Relaxed structures: YSc4InN6

In YSc4InN6, one Sc atom in 12 (site 3 of 4) was replaced by Ti, Zr or Cd. All runs used one cell of 36 atoms, in which the atoms and the lattice relaxed.

YSc4InN6 (P3m1), relaxed in r2SCAN+SOC (our DFT code):
{"group": "P3m1", "cell": {"a": 3.257, "c": 15.823}, "sites": [["In", "1b", "1/3", "2/3", 0.1604], ["N", "1a", 0, 0, 0.2452], ["N", "1a", 0, 0, 0.751], ["N", "1b", "1/3", "2/3", 0.4258], ["N", "1b", "1/3", "2/3", 0.9136], ["N", "1c", "2/3", "1/3", 0.0735], ["N", "1c", "2/3", "1/3", 0.5885], ["Sc", "1a", 0, 0, 0.508], ["Sc", "1a", 0, 0, 0.9959], ["Sc", "1b", "1/3", "2/3", 0.6705], ["Sc", "1c", "2/3", "1/3", 0.833], ["Y", "1c", "2/3", "1/3", 0.3345]]}

Ti substituting for Sc (site 3 of 4) in YSc4InN6 (P3m1), 1 in 12, relaxed in r2SCAN (our DFT code):
{"group": "P31m", "cell": {"a": 5.617, "c": 15.775}, "sites": [["In", "1a", 0, 0, 0.8396], ["In", "2b", "1/3", "2/3", 0.8396], ["N", "1a", 0, 0, 0.0879], ["N", "1a", 0, 0, 0.5722], ["N", "2b", "1/3", "2/3", 0.0882], ["N", "2b", "1/3", "2/3", 0.5719], ["N", "3c", 0, 0.322, 0.2519], ["N", "3c", 0, 0.3333, 0.7544], ["N", "3c", 0, 0.6666, 0.9271], ["N", "3c", 0, 0.6779, 0.408], ["Sc", "2b", "1/3", "2/3", 0.3299], ["Sc", "3c", 0, 0.3319, 0.491], ["Sc", "3c", 0, 0.3336, 0.0052], ["Sc", "3c", 0, 0.6683, 0.1684], ["Ti", "1a", 0, 0, 0.33], ["Y", "3c", 0, 0.6665, 0.6644]]}

Ti substituting for Sc (site 3 of 4) in YSc4InN6 (P3m1), 1 in 12, relaxed in PBEsol (our DFT code):
{"group": "P31m", "cell": {"a": 5.583, "c": 15.664}, "sites": [["In", "1a", 0, 0, 0.8396], ["In", "2b", "1/3", "2/3", 0.8396], ["N", "1a", 0, 0, 0.0883], ["N", "1a", 0, 0, 0.5718], ["N", "2b", "1/3", "2/3", 0.0885], ["N", "2b", "1/3", "2/3", 0.5715], ["N", "3c", 0, 0.3221, 0.252], ["N", "3c", 0, 0.3333, 0.7539], ["N", "3c", 0, 0.6666, 0.928], ["N", "3c", 0, 0.6776, 0.4078], ["Sc", "2b", "1/3", "2/3", 0.3299], ["Sc", "3c", 0, 0.3322, 0.4907], ["Sc", "3c", 0, 0.3334, 0.0055], ["Sc", "3c", 0, 0.668, 0.1686], ["Ti", "1a", 0, 0, 0.3299], ["Y", "3c", 0, 0.6666, 0.6641]]}

Ti substituting for Sc (site 3 of 4) in YSc4InN6 (P3m1), 1 in 12, relaxed in r2SCAN+SOC (our DFT code):
{"group": "P31m", "cell": {"a": 5.616, "c": 15.773}, "sites": [["In", "1a", 0, 0, 0.8397], ["In", "2b", "1/3", "2/3", 0.8396], ["N", "1a", 0, 0, 0.0879], ["N", "1a", 0, 0, 0.5722], ["N", "2b", "1/3", "2/3", 0.0881], ["N", "2b", "1/3", "2/3", 0.572], ["N", "3c", 0, 0.3221, 0.2518], ["N", "3c", 0, 0.3333, 0.7545], ["N", "3c", 0, 0.6666, 0.927], ["N", "3c", 0, 0.6779, 0.408], ["Sc", "2b", "1/3", "2/3", 0.3299], ["Sc", "3c", 0, 0.3319, 0.491], ["Sc", "3c", 0, 0.3336, 0.0052], ["Sc", "3c", 0, 0.6683, 0.1684], ["Ti", "1a", 0, 0, 0.33], ["Y", "3c", 0, 0.6665, 0.6645]]}

Ti substituting for Sc (site 3 of 4) in YSc4InN6 (P3m1), 1 in 12, relaxed in HSE06 (VASP):
{"group": "P31m", "cell": {"a": 5.605, "c": 15.752}, "sites": [["In", "1a", 0, 0, 0.8392], ["In", "2b", "1/3", "2/3", 0.8392], ["N", "1a", 0, 0, 0.0879], ["N", "1a", 0, 0, 0.5727], ["N", "2b", "1/3", "2/3", 0.088], ["N", "2b", "1/3", "2/3", 0.5726], ["N", "3c", 0, 0.3208, 0.2521], ["N", "3c", 0, 0.3332, 0.7541], ["N", "3c", 0, 0.6667, 0.9266], ["N", "3c", 0, 0.6797, 0.408], ["Sc", "2b", "1/3", "2/3", 0.33], ["Sc", "3c", 0, 0.3322, 0.4915], ["Sc", "3c", 0, 0.3337, 0.0048], ["Sc", "3c", 0, 0.6682, 0.1684], ["Ti", "1a", 0, 0, 0.3304], ["Y", "3c", 0, 0.6664, 0.6646]]}

Zr substituting for Sc (site 3 of 4) in YSc4InN6 (P3m1), 1 in 12, relaxed in r2SCAN (our DFT code):
{"group": "P31m", "cell": {"a": 5.643, "c": 15.85}, "sites": [["In", "1a", 0, 0, 0.8395], ["In", "2b", "1/3", "2/3", 0.8396], ["N", "1a", 0, 0, 0.0861], ["N", "1a", 0, 0, 0.5741], ["N", "2b", "1/3", "2/3", 0.0866], ["N", "2b", "1/3", "2/3", 0.5737], ["N", "3c", 0, 0.3302, 0.2493], ["N", "3c", 0, 0.3334, 0.755], ["N", "3c", 0, 0.6666, 0.9265], ["N", "3c", 0, 0.6696, 0.4105], ["Sc", "2b", "1/3", "2/3", 0.3299], ["Sc", "3c", 0, 0.3327, 0.0039], ["Sc", "3c", 0, 0.3345, 0.4935], ["Sc", "3c", 0, 0.6654, 0.1659], ["Y", "3c", 0, 0.6669, 0.6656], ["Zr", "1a", 0, 0, 0.3299]]}

Zr substituting for Sc (site 3 of 4) in YSc4InN6 (P3m1), 1 in 12, relaxed in PBEsol (our DFT code):
{"group": "P31m", "cell": {"a": 5.609, "c": 15.738}, "sites": [["In", "1a", 0, 0, 0.8395], ["In", "2b", "1/3", "2/3", 0.8395], ["N", "1a", 0, 0, 0.0864], ["N", "1a", 0, 0, 0.5737], ["N", "2b", "1/3", "2/3", 0.0868], ["N", "2b", "1/3", "2/3", 0.5734], ["N", "3c", 0, 0.3306, 0.2493], ["N", "3c", 0, 0.3334, 0.7544], ["N", "3c", 0, 0.6666, 0.9273], ["N", "3c", 0, 0.6693, 0.4105], ["Sc", "2b", "1/3", "2/3", 0.3299], ["Sc", "3c", 0, 0.3328, 0.0042], ["Sc", "3c", 0, 0.3345, 0.4932], ["Sc", "3c", 0, 0.6655, 0.1661], ["Y", "3c", 0, 0.6669, 0.6653], ["Zr", "1a", 0, 0, 0.3299]]}

Zr substituting for Sc (site 3 of 4) in YSc4InN6 (P3m1), 1 in 12, relaxed in r2SCAN+SOC (our DFT code):
{"group": "P31m", "cell": {"a": 5.642, "c": 15.848}, "sites": [["In", "1a", 0, 0, 0.8395], ["In", "2b", "1/3", "2/3", 0.8396], ["N", "1a", 0, 0, 0.086], ["N", "1a", 0, 0, 0.5741], ["N", "2b", "1/3", "2/3", 0.0865], ["N", "2b", "1/3", "2/3", 0.5737], ["N", "3c", 0, 0.3302, 0.2493], ["N", "3c", 0, 0.3334, 0.755], ["N", "3c", 0, 0.6666, 0.9264], ["N", "3c", 0, 0.6696, 0.4105], ["Sc", "2b", "1/3", "2/3", 0.33], ["Sc", "3c", 0, 0.3327, 0.0039], ["Sc", "3c", 0, 0.3345, 0.4936], ["Sc", "3c", 0, 0.6654, 0.1659], ["Y", "3c", 0, 0.6669, 0.6657], ["Zr", "1a", 0, 0, 0.3299]]}

Zr substituting for Sc (site 3 of 4) in YSc4InN6 (P3m1), 1 in 12, relaxed in HSE06 (VASP):
{"group": "P31m", "cell": {"a": 5.631, "c": 15.827}, "sites": [["In", "1a", 0, 0, 0.8391], ["In", "2b", "1/3", "2/3", 0.8391], ["N", "1a", 0, 0, 0.086], ["N", "1a", 0, 0, 0.5746], ["N", "2b", "1/3", "2/3", 0.0864], ["N", "2b", "1/3", "2/3", 0.5742], ["N", "3c", 0, 0.3296, 0.2495], ["N", "3c", 0, 0.3334, 0.7546], ["N", "3c", 0, 0.6666, 0.926], ["N", "3c", 0, 0.6703, 0.4107], ["Sc", "2b", "1/3", "2/3", 0.3302], ["Sc", "3c", 0, 0.3328, 0.0036], ["Sc", "3c", 0, 0.3344, 0.494], ["Sc", "3c", 0, 0.6656, 0.1659], ["Y", "3c", 0, 0.6669, 0.6658], ["Zr", "1a", 0, 0, 0.3302]]}

Cd substituting for Sc (site 3 of 4) in YSc4InN6 (P3m1), 1 in 12, relaxed in r2SCAN (our DFT code):
{"group": "P31m", "cell": {"a": 5.667, "c": 15.843}, "sites": [["Cd", "1a", 0, 0, 0.3298], ["In", "1a", 0, 0, 0.8396], ["In", "2b", "1/3", "2/3", 0.8394], ["N", "1a", 0, 0, 0.0862], ["N", "1a", 0, 0, 0.5742], ["N", "2b", "1/3", "2/3", 0.0835], ["N", "2b", "1/3", "2/3", 0.5768], ["N", "3c", 0, 0.3332, 0.7554], ["N", "3c", 0, 0.3538, 0.244], ["N", "3c", 0, 0.646, 0.4156], ["N", "3c", 0, 0.6671, 0.9261], ["Sc", "2b", "1/3", "2/3", 0.33], ["Sc", "3c", 0, 0.3318, 0.4915], ["Sc", "3c", 0, 0.335, 0.0044], ["Sc", "3c", 0, 0.6683, 0.168], ["Y", "3c", 0, 0.6661, 0.6652]]}

Cd substituting for Sc (site 3 of 4) in YSc4InN6 (P3m1), 1 in 12, relaxed in PBEsol (our DFT code):
{"group": "P31m", "cell": {"a": 5.635, "c": 15.726}, "sites": [["Cd", "1a", 0, 0, 0.3297], ["In", "1a", 0, 0, 0.8396], ["In", "2b", "1/3", "2/3", 0.8395], ["N", "1a", 0, 0, 0.0866], ["N", "1a", 0, 0, 0.5737], ["N", "2b", "1/3", "2/3", 0.0837], ["N", "2b", "1/3", "2/3", 0.5765], ["N", "3c", 0, 0.3332, 0.7548], ["N", "3c", 0, 0.3547, 0.244], ["N", "3c", 0, 0.6451, 0.4156], ["N", "3c", 0, 0.6672, 0.9269], ["Sc", "2b", "1/3", "2/3", 0.3299], ["Sc", "3c", 0, 0.3314, 0.4913], ["Sc", "3c", 0, 0.3351, 0.0048], ["Sc", "3c", 0, 0.6687, 0.1681], ["Y", "3c", 0, 0.6661, 0.665]]}

Cd substituting for Sc (site 3 of 4) in YSc4InN6 (P3m1), 1 in 12, relaxed in r2SCAN+SOC (our DFT code):
{"group": "P31m", "cell": {"a": 5.666, "c": 15.842}, "sites": [["Cd", "1a", 0, 0, 0.3298], ["In", "1a", 0, 0, 0.8396], ["In", "2b", "1/3", "2/3", 0.8395], ["N", "1a", 0, 0, 0.0861], ["N", "1a", 0, 0, 0.5742], ["N", "2b", "1/3", "2/3", 0.0835], ["N", "2b", "1/3", "2/3", 0.5768], ["N", "3c", 0, 0.3332, 0.7554], ["N", "3c", 0, 0.3537, 0.244], ["N", "3c", 0, 0.6459, 0.4156], ["N", "3c", 0, 0.6671, 0.9261], ["Sc", "2b", "1/3", "2/3", 0.33], ["Sc", "3c", 0, 0.3318, 0.4915], ["Sc", "3c", 0, 0.3349, 0.0045], ["Sc", "3c", 0, 0.6683, 0.168], ["Y", "3c", 0, 0.6661, 0.6652]]}

Cd substituting for Sc (site 3 of 4) in YSc4InN6 (P3m1), 1 in 12, relaxed in HSE06 (our DFT code):
{"group": "P31m", "cell": {"a": 5.646, "c": 15.82}, "sites": [["Cd", "1a", 0, 0, 0.33], ["In", "1a", 0, 0, 0.8393], ["In", "2b", "1/3", "2/3", 0.8391], ["N", "1a", 0, 0, 0.0858], ["N", "1a", 0, 0, 0.5746], ["N", "2b", "1/3", "2/3", 0.0833], ["N", "2b", "1/3", "2/3", 0.5772], ["N", "3c", 0, 0.3332, 0.7553], ["N", "3c", 0, 0.3531, 0.2438], ["N", "3c", 0, 0.6463, 0.4159], ["N", "3c", 0, 0.6671, 0.9259], ["Sc", "2b", "1/3", "2/3", 0.3303], ["Sc", "3c", 0, 0.3316, 0.4918], ["Sc", "3c", 0, 0.3351, 0.0042], ["Sc", "3c", 0, 0.6685, 0.1681], ["Y", "3c", 0, 0.666, 0.6653]]}
